Relaxed structures: Hf2IrSi2

Films of Hf2IrSi2 with (100) faces were cut to different thicknesses. Each has the bulk's composition, and bare surfaces. Indices refer to the conventional cell of the ordered crystal (P4/mbm). The in-plane lattice was held at the bulk's, and all atoms relaxed.

The (100) surface of Hf2IrSi2 (P4/mbm), 6.2 Å film, relaxed in r2SCAN:
10
Lattice="6.227 0.0004 0 -0.0002 4.1621 0 0 0 18.1991" pbc="T T F"
Si 0.93 2.082 6.507
Hf 4.722 0.001 6.715
Ir 3.159 2.082 7.615
Si 5.513 2.082 8.313
Hf 1.239 0.001 8.365
Hf 4.353 0.001 9.834
Si 2.4 2.082 9.886
Ir 0.046 2.082 10.584
Hf 1.608 0.001 11.484
Si 4.043 2.082 11.692

The (100) surface of Hf2IrSi2 (P4/mbm), 6.2 Å film, relaxed in PBEsol:
10
Lattice="6.2096 0.0004 0 -0.0002 4.1337 0 0 0 18.1991" pbc="T T F"
Si 0.928 2.067 6.514
Hf 4.712 0.001 6.726
Ir 3.151 2.068 7.614
Si 5.501 2.068 8.318
Hf 1.227 0.001 8.378
Hf 4.332 0.001 9.821
Si 2.397 2.068 9.881
Ir 0.046 2.067 10.585
Hf 1.607 0.001 11.473
Si 4.033 2.068 11.685

The (100) surface of Hf2IrSi2 (P4/mbm), 9.3 Å film, relaxed in r2SCAN:
15
Lattice="6.227 0.0004 0 -0.0002 4.1621 0 0 0 21.3037" pbc="T T F"
Si 0.936 2.082 6.506
Hf 4.701 0.001 6.658
Ir 3.184 2.082 7.599
Si 5.524 2.082 8.306
Hf 1.143 0.001 8.382
Hf 4.287 0.001 9.664
Si 2.274 2.082 9.799
Ir 6.226 2.082 10.652
Si 3.951 2.082 11.505
Hf 1.938 0.001 11.64
Hf 5.082 0.001 12.922
Si 0.701 2.082 12.998
Ir 3.041 2.082 13.705
Hf 1.524 0.001 14.645
Si 5.289 2.082 14.798

The (100) surface of Hf2IrSi2 (P4/mbm), 9.3 Å film, relaxed in PBEsol:
15
Lattice="6.2096 0.0004 0 -0.0002 4.1337 0 0 0 21.3037" pbc="T T F"
Si 0.931 2.068 6.516
Hf 4.693 0.001 6.672
Ir 3.174 2.068 7.604
Si 5.51 2.068 8.318
Hf 1.136 0.001 8.399
Hf 4.271 0.001 9.666
Si 2.267 2.068 9.802
Ir 6.209 2.068 10.652
Si 3.941 2.068 11.502
Hf 1.937 0.001 11.638
Hf 5.072 0.001 12.905
Si 0.697 2.068 12.986
Ir 3.033 2.068 13.7
Hf 1.515 0.001 14.631
Si 5.276 2.068 14.787

The (100) surface of Hf2IrSi2 (P4/mbm), 12.4 Å film, relaxed in r2SCAN:
20
Lattice="6.227 0.0004 0 -0.0002 4.1621 0 0 0 24.4084" pbc="T T F"
Si 0.948 2.082 6.496
Hf 4.69 0.001 6.639
Ir 3.195 2.082 7.603
Si 5.534 2.082 8.284
Hf 1.146 0.001 8.372
Hf 4.282 0.001 9.62
Si 2.254 2.082 9.79
Ir 6.214 2.082 10.645
Si 3.933 2.082 11.494
Hf 2.04 0.001 11.663
Hf 5.154 0.001 12.746
Si 0.82 2.082 12.914
Ir 3.1 2.082 13.763
Si 5.368 2.082 14.618
Hf 1.168 0.001 14.788
Hf 4.259 0.001 16.036
Si 2.421 2.082 16.124
Ir 0.081 2.082 16.806
Hf 1.577 0.001 17.77
Si 4.061 2.082 17.912

The (100) surface of Hf2IrSi2 (P4/mbm), 12.4 Å film, relaxed in PBEsol:
20
Lattice="6.2096 0.0004 0 -0.0002 4.1337 0 0 0 24.4084" pbc="T T F"
Si 0.946 2.068 6.512
Hf 4.684 0.001 6.659
Ir 3.184 2.068 7.612
Si 5.521 2.068 8.302
Hf 1.14 0.001 8.393
Hf 4.266 0.001 9.627
Si 2.245 2.068 9.799
Ir 6.195 2.068 10.651
Si 3.923 2.068 11.496
Hf 2.036 0.001 11.665
Hf 5.14 0.001 12.744
Si 0.818 2.068 12.912
Ir 3.09 2.068 13.758
Si 5.35 2.068 14.61
Hf 1.161 0.001 14.781
Hf 4.245 0.001 16.016
Si 2.416 2.068 16.106
Ir 0.079 2.068 16.796
Hf 1.579 0.001 17.75
Si 4.051 2.068 17.897
